Crystal record: Ag2AlGaS2Te2 (C2)

This crystal was derived from AgGaSTe (I212121) by replacing 50% of the Ga by Al in an ordered pattern.

How was it computed?
We optimised the atoms and lattice with plane-wave HSE06 in VASP, keeping the symmetry. For comparison we relaxed it with r2SCAN (VASP) and the machine-learned potential PET-OMat-S.

Computing times, on virtual CPUs of a shared AMD EPYC server
Method | k-points | One run
HSE06 (VASP) | 3×3×3 | not given
r2SCAN (VASP) | 6×6×6 | not given
mBJ (VASP) | 6×6×6 | not given
TASK (GPAW) | 6×6×6 | 4 min on 8 CPUs
PET-OMat-S | n/a | under 1 s on 1 CPU
One run is the wall time to compute the 8-atom cell from scratch, at fixed geometry with those k-points, plus any analysis of its bands, orbitals and charges, which differs between methods. Semilocal runs correct the energies, forces and stresses of HSE06 (VASP) for a coarse k-mesh, and a single run's time leaves them out.

Spin-orbit coupling is left out of the properties listed below, though the crystal holds Te. The formation energy's elemental references include the S8 molecule. The HSE06 k-mesh is coarse, which can put its gap about 0.05 eV off.

Where are the atoms?
{"space_group": "C2 (No. 5)", "abc_angstrom": [8.634, 11.128, 5.926], "angles": [90, 133.29, 90], "sites": [["S", "4c", 0.1963, 0.2488, 0.4463], ["Al", "2b", 0, 0.1408, 0.5], ["Ga", "2a", 0, 0.365, 0], ["Ag", "2b", 0, 0.6472, 0.5], ["Ag", "2a", 0, 0.8484, 0], ["Te", "4c", 0.253, 0.5005, 0.0172]]}

What is known of its stability?
At 0 K, PBEsol in the program VASP finds a vibration that is very soft or unstable.

What does the calculation predict?
Property | HSE06 | r2SCAN | PET-OMat-S
Band gap (eV) | 1.83 | 1.27 | n/a
Formation energy (eV/atom) | −0.566 | −0.547 | −0.450
Volume per atom (Å³) | 25.91 | 25.63 | 26.42
Bulk modulus (GPa) | n/a | n/a | 44
Harmonic-mean electron mass (m_e) | n/a | 0.172 | n/a

LDA in the program GPAW disagrees on the band gap, giving 0.70 eV. PBEsol in the program VASP disagrees on the band gap, giving 0.77 eV. The hybrid DSH in the program VASP has no result, as it needs a permittivity, and no sound one was reached.